Crystal record: BaIrPtS5O (P1)

This crystal was built from BaIrPtO6 (P312) by replacing 83.3% of the O by S in an ordered pattern.

Method
r2SCAN: meta-GGA DFT (VASP), gave the structure
HSE06: hybrid DFT (VASP), at the r2SCAN geometry

Computing times, on virtual CPUs of a shared AMD EPYC server
Method | k-points | One run
r2SCAN (VASP) | 7×7×6 | not given
r2SCAN (GPAW) | 7×7×6 | 44 min on 8 CPUs
HSE06 (VASP) | 4×4×4 | not given
One run is the wall time to compute the 9-atom cell from scratch, at fixed geometry with those k-points, plus any analysis of its bands, orbitals and charges, which differs between methods.

The cell's proportions changed by 25% as it relaxed. A machine-learned potential finds that this structure, once disturbed, distorts and gains at least 19 meV per atom. Spin-orbit coupling is left out of the properties listed below, though the crystal holds Ir and Pt. The formation energy's elemental references include the S8 molecule. The spins were started parallel, and another order may lie lower.

Structure
The crystal is triclinic (P1). Its primitive cell in JSON:
{"lattice_angstrom": [[-3.1673, 4.7755, -0.2193], [-3.1758, -4.779, -0.2128], [0.456, -0.0026, 6.7211]], "species": ["S", "S", "S", "S", "S", "O", "Ba", "Ir", "Pt"], "fractional": [[0.3543, 0.0392, 0.6757], [0.0335, 0.358, 0.6759], [0.6687, 0.6645, 0.6986], [0.9431, 0.5528, 0.2716], [0.5576, 0.9481, 0.277], [0.3842, 0.3824, 0.3364], [0.0739, 0.0728, 0.0779], [0.6664, 0.3195, 0.4941], [0.3183, 0.6625, 0.4928]]}

Properties
Property | r2SCAN | HSE06
Band gap (eV) | 0.11 | 0.44
Formation energy (eV/atom) | −0.764 | n/a
Spin moment per atom (μB) | 0.11 | 0.11
Volume per atom (Å³) | 22.52 | n/a

The r2SCAN gap is so narrow that the bands may be crossed or inverted. OFR2 in the program VASP has no result, as it failed a test of convergence.

Stability
At 0 K, the machine-learned potential SevenNet-0 finds no imaginary vibration in a supercell of 72 atoms.